Relaxed structures: CoNi2Si6

The amount of In in CoNi2Si6 was varied, by putting it in place of one Si atom (next to 4 Ni) in cells of 36 and 9 atoms. In each cell the atoms and the lattice relaxed.

In substituting for Si (next to 4 Ni) in CoNi2Si6 (P-3m1), 4.17% In, relaxed in PBE (VASP):
{"group": "P3m1", "cell": {"a": 7.684, "c": 9.421}, "sites": [["Co", "1c", "2/3", "1/3", 0.0084], ["Co", "3d", 0.1677, 0.3355, 0.9983], ["In", "1a", 0, 0, 0.5832], ["Ni", "1a", 0, 0, 0.3173], ["Ni", "1b", "1/3", "2/3", 0.6643], ["Ni", "3d", 0.0021, 0.5011, 0.3337], ["Ni", "3d", 0.3516, 0.1758, 0.6717], ["Si", "1a", 0, 0, 0.0717], ["Si", "1b", "1/3", "2/3", 0.4155], ["Si", "1b", "1/3", "2/3", 0.9197], ["Si", "1c", "2/3", "1/3", 0.2488], ["Si", "1c", "2/3", "1/3", 0.7655], ["Si", "3d", 0.0003, 0.5001, 0.5848], ["Si", "3d", 0.0015, 0.5008, 0.0793], ["Si", "3d", 0.1673, 0.3347, 0.2419], ["Si", "3d", 0.1695, 0.339, 0.7563], ["Si", "3d", 0.3355, 0.1677, 0.9233], ["Si", "3d", 0.3384, 0.1692, 0.4125]]}

In substituting for Si (next to 4 Ni) in CoNi2Si6 (P-3m1), 16.7% In, relaxed in PBE (VASP):
9
Lattice="-3.8549 0 0 1.9275 -3.3384 0 0 0 10.0364" pbc="T T T"
Co 0 0 0.059
Si -1.927 -1.113 0.765
Si 0 0 2.336
Ni -1.927 -1.113 3.137
Si 0 -2.226 3.904
In -1.927 -1.113 5.751
Ni 0 -2.226 7.06
Si 0 0 7.789
Si 0 -2.226 9.345
